Relaxed structures: Y2NiZn

Films of Y2NiZn with (110) faces were cut to different thicknesses. Each has the bulk's composition, and bare surfaces. The in-plane lattice was held at the bulk's, and all atoms relaxed.

The (110) surface of Y2NiZn (Fm-3m), 4.8 Å film, relaxed in r2SCAN:
8
Lattice="4.8981 0 0 0 6.927 0 0 0 15.4221" pbc="T T F"
Y 0 1.764 6.419
Y 0 5.163 6.419
Zn 2.449 0 6.666
Ni 2.449 3.463 7.123
Ni 0 0 8.3
Zn 0 3.463 8.756
Y 2.449 1.7 9.003
Y 2.449 5.227 9.003

The (110) surface of Y2NiZn (Fm-3m), 4.8 Å film, relaxed in PBEsol:
8
Lattice="4.8442 0 0 0 6.8508 0 0 0 15.4221" pbc="T T F"
Y 0 1.746 6.421
Y 0 5.105 6.421
Zn 2.422 0 6.685
Ni 2.422 3.425 7.121
Ni 0 0 8.302
Zn 0 3.425 8.737
Y 2.422 1.679 9.001
Y 2.422 5.171 9.001

The (110) surface of Y2NiZn (Fm-3m), 7.3 Å film, relaxed in r2SCAN:
12
Lattice="4.8981 0 0 0 6.927 0 0 0 17.8442" pbc="T T F"
Zn 2.449 0 6.417
Y 0 1.758 6.481
Y 0 5.169 6.481
Ni 2.449 3.463 6.897
Ni 0 0 8.922
Y 2.449 1.708 8.922
Zn 0 3.463 8.922
Y 2.449 5.219 8.922
Ni 2.449 3.463 10.947
Zn 2.449 0 11.427
Y 0 1.758 11.363
Y 0 5.169 11.363

The (110) surface of Y2NiZn (Fm-3m), 7.3 Å film, relaxed in PBEsol:
12
Lattice="4.8442 0 0 0 6.8508 0 0 0 17.8442" pbc="T T F"
Zn 2.422 0 6.441
Y 0 1.737 6.509
Y 0 5.113 6.509
Ni 2.422 3.425 6.927
Ni 0 0 8.922
Y 2.422 1.679 8.922
Zn 0 3.425 8.922
Y 2.422 5.172 8.922
Ni 2.422 3.425 10.917
Y 0 1.737 11.336
Y 0 5.113 11.336
Zn 2.422 0 11.404

The (110) surface of Y2NiZn (Fm-3m), 9.7 Å film, relaxed in r2SCAN:
16
Lattice="4.8981 0 0 0 6.927 0 0 0 20.2664" pbc="T T F"
Y 0 1.729 6.338
Y 0 5.198 6.338
Zn 2.449 0 6.513
Ni 2.449 3.463 6.979
Ni 0 0 8.424
Zn 0 3.463 8.646
Y 2.449 1.7 8.95
Y 2.449 5.227 8.95
Y 0 1.764 11.316
Y 0 5.163 11.316
Zn 2.449 0 11.62
Ni 2.449 3.463 11.842
Ni 0 0 13.287
Zn 0 3.463 13.754
Y 2.449 1.734 13.928
Y 2.449 5.193 13.928

The (110) surface of Y2NiZn (Fm-3m), 9.7 Å film, relaxed in PBEsol:
16
Lattice="4.8442 0 0 0 6.8508 0 0 0 20.2664" pbc="T T F"
Y 0 1.716 6.374
Y 0 5.135 6.374
Zn 2.422 0 6.56
Ni 2.422 3.425 7.011
Ni 0 0 8.453
Zn 0 3.425 8.668
Y 2.422 1.679 8.969
Y 2.422 5.172 8.969
Y 0 1.746 11.297
Y 0 5.104 11.297
Zn 2.422 0 11.599
Ni 2.422 3.425 11.814
Ni 0 0 13.256
Zn 0 3.425 13.707
Y 2.422 1.71 13.892
Y 2.422 5.141 13.892

The (110) surface of Y2NiZn (Fm-3m), 12.1 Å film, relaxed in r2SCAN:
20
Lattice="4.8981 0 0 0 6.927 0 0 0 22.6885" pbc="T T F"
Y 0 1.746 6.384
Y 0 5.181 6.384
Zn 2.449 0 6.472
Ni 2.449 3.463 6.913
Ni 0 0 8.628
Zn 0 3.463 8.754
Y 2.449 1.725 8.925
Y 2.449 5.202 8.925
Zn 2.449 0 11.344
Y 0 1.751 11.344
Ni 2.449 3.463 11.344
Y 0 5.176 11.344
Y 2.449 1.725 13.764
Y 2.449 5.202 13.764
Zn 0 3.463 13.934
Ni 0 0 14.061
Ni 2.449 3.463 15.775
Zn 2.449 0 16.216
Y 0 1.746 16.304
Y 0 5.181 16.304

The (110) surface of Y2NiZn (Fm-3m), 12.1 Å film, relaxed in PBEsol:
20
Lattice="4.8442 0 0 0 6.8508 0 0 0 22.6885" pbc="T T F"
Y 0 1.728 6.435
Y 0 5.122 6.435
Zn 2.422 0 6.527
Ni 2.422 3.425 6.959
Ni 0 0 8.646
Zn 0 3.425 8.784
Y 2.422 1.703 8.953
Y 2.422 5.147 8.953
Zn 2.422 0 11.344
Y 0 1.733 11.344
Ni 2.422 3.425 11.344
Y 0 5.117 11.344
Y 2.422 1.703 13.736
Y 2.422 5.147 13.736
Zn 0 3.425 13.905
Ni 0 0 14.043
Ni 2.422 3.425 15.729
Zn 2.422 0 16.161
Y 0 1.728 16.254
Y 0 5.122 16.254
